Relaxed structures: Ge

Hydrostatic pressure was applied to Ge. The atoms and the lattice relaxed at each pressure.

Ge (Ia-3), relaxed in LDA (VASP):
{"group": "Ia-3", "cell": {"a": 6.915}, "sites": [["Ge", "16c", 0.102, 0.102, 0.102]]}

Ge (Ia-3), at 1 GPa, relaxed in PBEsol (GPAW):
{"group": "Ia-3", "cell": {"a": 6.915}, "sites": [["Ge", "16c", 0.1024, 0.1024, 0.1024]]}

Ge (Ia-3), at 2 GPa, relaxed in PBEsol (GPAW):
{"group": "Ia-3", "cell": {"a": 6.883}, "sites": [["Ge", "16c", 0.1027, 0.1027, 0.1027]]}

Ge (Ia-3), at 3 GPa, relaxed in PBEsol (GPAW):
{"group": "Ia-3", "cell": {"a": 6.853}, "sites": [["Ge", "16c", 0.103, 0.103, 0.103]]}

Ge (Ia-3), at 4 GPa, relaxed in PBEsol (GPAW):
{"group": "Ia-3", "cell": {"a": 6.826}, "sites": [["Ge", "16c", 0.1033, 0.1033, 0.1033]]}

Ge (Ia-3), at 4 GPa, relaxed in LDA (VASP):
{"group": "Ia-3", "cell": {"a": 6.797}, "sites": [["Ge", "16c", 0.1033, 0.1033, 0.1033]]}

Ge (Ia-3), at 4 GPa, relaxed in r2SCAN (VASP):
{"group": "Ia-3", "cell": {"a": 6.851}, "sites": [["Ge", "16c", 0.1017, 0.1017, 0.1017]]}

Ge (Ia-3), at 4 GPa, relaxed in PBE (CP2K):
{"group": "Ia-3", "cell": {"a": 6.946}, "sites": [["Ge", "16c", 0.1023, 0.1023, 0.1023]]}
